Relaxed structures: Ti4SiC2As

Films of Ti4SiC2As with (11-20) faces were cut to different thicknesses. Each has the bulk's composition, and bare surfaces. The in-plane lattice was held at the bulk's, and all atoms relaxed.

Ti4SiC2As (P-6m2), relaxed in r2SCAN (VASP):
{"group": "P-6m2", "cell": {"a": 3.135, "c": 12.339}, "sites": [["As", "1d", "1/3", "2/3", 0.5], ["C", "2i", "2/3", "1/3", 0.2551], ["Si", "1a", 0, 0, 0], ["Ti", "2g", 0, 0, 0.3483], ["Ti", "2h", "1/3", "2/3", 0.1614]]}

Ti4SiC2As (P-6m2), relaxed in PBEsol (VASP):
{"group": "P-6m2", "cell": {"a": 3.089, "c": 12.373}, "sites": [["As", "1d", "1/3", "2/3", 0.5], ["C", "2i", "2/3", "1/3", 0.2539], ["Si", "1a", 0, 0, 0], ["Ti", "2g", 0, 0, 0.3465], ["Ti", "2h", "1/3", "2/3", 0.161]]}

The (11-20) surface of Ti4SiC2As (P-6m2), 4.6 Å film, relaxed in r2SCAN (VASP):
24
Lattice="12.3408 0 0 0 5.429 0 0 0 16.0889" pbc="T T F"
As 6.17 1.226 6.047
Ti 4.275 2.822 6.53
Ti 8.066 2.822 6.53
Ti 2.12 0.789 6.609
Ti 10.221 0.789 6.609
C 3.218 4.544 6.606
C 9.122 4.544 6.606
Si 0 2.28 6.807
Si 0 0.007 8.044
Ti 4.447 0.038 8.044
Ti 7.893 0.038 8.044
C 3.253 1.818 8.044
C 9.088 1.818 8.044
As 6.17 3.63 8.044
Ti 1.988 3.655 8.044
Ti 10.353 3.655 8.044
Si 0 2.28 9.281
Ti 2.12 0.789 9.48
Ti 10.221 0.789 9.48
C 3.218 4.544 9.483
C 9.122 4.544 9.483
Ti 4.275 2.822 9.559
Ti 8.066 2.822 9.559
As 6.17 1.226 10.042

The (11-20) surface of Ti4SiC2As (P-6m2), 4.6 Å film, relaxed in PBEsol (VASP):
24
Lattice="12.3732 0 0 0 5.3501 0 0 0 16.0889" pbc="T T F"
As 6.187 1.194 6.197
Ti 4.251 2.77 6.542
Ti 8.122 2.77 6.542
Ti 2.104 0.783 6.62
Ti 10.27 0.783 6.62
C 3.212 4.482 6.601
C 9.162 4.482 6.601
Si 0 2.301 6.809
Si 0 0.001 8.044
Ti 4.438 0.035 8.044
Ti 7.935 0.035 8.044
C 3.225 1.79 8.044
C 9.148 1.79 8.044
As 6.187 3.533 8.044
Ti 2.006 3.594 8.044
Ti 10.368 3.594 8.044
Si 0 2.301 9.28
Ti 2.104 0.783 9.469
Ti 10.27 0.783 9.469
Ti 4.251 2.77 9.547
Ti 8.122 2.77 9.547
C 3.212 4.482 9.488
C 9.162 4.482 9.488
As 6.187 1.194 9.892

The (11-20) surface of Ti4SiC2As (P-6m2), 6.2 Å film, relaxed in r2SCAN (VASP):
32
Lattice="12.3408 0 0 0 5.429 0 0 0 17.6333" pbc="T T F"
As 6.17 1.211 6.072
Ti 4.251 2.833 6.499
Ti 8.09 2.833 6.499
Ti 2.061 0.779 6.579
Ti 10.28 0.779 6.579
C 3.166 4.545 6.607
C 9.175 4.545 6.607
Si 0 2.204 7.35
Si 0 5.282 7.791
As 6.17 3.64 7.902
Ti 4.407 0.065 7.96
Ti 7.934 0.065 7.96
C 3.251 1.852 7.981
C 9.089 1.852 7.981
Ti 2.034 3.664 8.115
Ti 10.307 3.664 8.115
Ti 2.034 0.949 9.519
Ti 10.307 0.949 9.519
As 6.17 0.925 9.731
Ti 4.407 2.779 9.673
Ti 7.934 2.779 9.673
C 3.251 4.566 9.652
C 9.089 4.566 9.652
Si 0 2.567 9.843
Si 0 4.919 10.283
C 3.166 1.831 11.027
C 9.175 1.831 11.027
Ti 4.251 0.118 11.134
Ti 8.09 0.118 11.134
Ti 2.061 3.494 11.054
Ti 10.28 3.494 11.054
As 6.17 3.925 11.562

The (11-20) surface of Ti4SiC2As (P-6m2), 6.2 Å film, relaxed in PBEsol (VASP):
32
Lattice="12.3732 0 0 0 5.3501 0 0 0 17.6333" pbc="T T F"
As 6.187 1.175 6.201
Ti 4.252 2.792 6.525
Ti 8.121 2.792 6.525
Ti 2.071 0.783 6.596
Ti 10.303 0.783 6.596
C 3.16 4.478 6.609
C 9.214 4.478 6.609
Si 0 2.209 7.343
Si 0 5.186 7.785
As 6.187 3.569 7.921
Ti 4.396 0.058 7.981
Ti 7.977 0.058 7.981
C 3.243 1.828 7.993
C 9.13 1.828 7.993
Ti 2.048 3.609 8.125
Ti 10.325 3.609 8.125
Ti 2.048 0.934 9.508
Ti 10.325 0.934 9.508
C 3.243 4.503 9.641
C 9.13 4.503 9.641
As 6.187 0.894 9.712
Ti 4.396 2.733 9.653
Ti 7.977 2.733 9.653
Si 0 2.511 9.848
Si 0 4.884 10.291
C 3.16 1.803 11.025
C 9.214 1.803 11.025
Ti 2.071 3.458 11.037
Ti 10.303 3.458 11.037
Ti 4.252 0.117 11.108
Ti 8.121 0.117 11.108
As 6.187 3.85 11.432

The (11-20) surface of Ti4SiC2As (P-6m2), 7.7 Å film, relaxed in r2SCAN (VASP):
40
Lattice="12.3408 0 0 0 5.429 0 0 0 19.1778" pbc="T T F"
As 6.17 1.245 5.993
Ti 4.217 2.804 6.477
Ti 8.124 2.804 6.477
Ti 1.992 0.753 6.636
Ti 10.349 0.753 6.636
C 3.154 4.532 6.58
C 9.186 4.532 6.58
Si 0 2.274 7.011
Ti 4.392 0.03 7.939
Ti 7.948 0.03 7.939
As 6.17 3.613 7.851
C 3.217 1.812 7.98
C 9.124 1.812 7.98
Ti 2.017 3.633 8.059
Ti 10.323 3.633 8.059
Si 0 5.399 8.136
Ti 2.067 0.918 9.589
As 6.17 0.913 9.589
Ti 10.274 0.918 9.589
Ti 4.354 2.729 9.589
Ti 7.987 2.729 9.589
Si 0 2.897 9.589
C 3.246 4.554 9.589
C 9.095 4.554 9.589
Si 0 5.399 11.042
Ti 2.017 3.633 11.119
Ti 10.323 3.633 11.119
Ti 4.392 0.03 11.239
Ti 7.948 0.03 11.239
C 3.217 1.812 11.198
C 9.124 1.812 11.198
As 6.17 3.613 11.327
Si 0 2.274 12.167
Ti 1.992 0.753 12.542
Ti 10.349 0.753 12.542
C 3.154 4.532 12.598
C 9.186 4.532 12.598
Ti 4.217 2.804 12.701
Ti 8.124 2.804 12.701
As 6.17 1.245 13.185

The (11-20) surface of Ti4SiC2As (P-6m2), 7.7 Å film, relaxed in PBEsol (VASP):
40
Lattice="12.3732 0 0 0 5.3501 0 0 0 19.1778" pbc="T T F"
As 6.187 1.244 6.149
Ti 4.178 2.756 6.498
Ti 8.195 2.756 6.498
C 3.146 4.473 6.598
C 9.227 4.473 6.598
Ti 1.986 0.762 6.662
Ti 10.387 0.762 6.662
Si 0 2.313 6.981
As 6.187 3.52 7.856
Ti 4.382 0.022 7.958
Ti 7.992 0.022 7.958
C 3.202 1.785 8.003
C 9.171 1.785 8.003
Ti 2.023 3.579 8.077
Ti 10.35 3.579 8.077
Si 0 5.329 8.144
Ti 2.075 0.897 9.589
As 6.187 0.865 9.589
Ti 10.298 0.897 9.589
Ti 4.345 2.681 9.589
Ti 8.029 2.681 9.589
Si 0 2.776 9.589
C 3.244 4.483 9.589
C 9.129 4.483 9.589
Si 0 5.329 11.034
Ti 2.023 3.579 11.1
Ti 10.35 3.579 11.1
Ti 4.382 0.022 11.22
Ti 7.992 0.022 11.22
C 3.202 1.785 11.175
C 9.171 1.785 11.175
As 6.187 3.52 11.322
Si 0 2.313 12.197
Ti 1.986 0.762 12.515
Ti 10.387 0.762 12.515
C 3.146 4.473 12.579
C 9.227 4.473 12.579
Ti 4.178 2.756 12.68
Ti 8.195 2.756 12.68
As 6.187 1.244 13.029
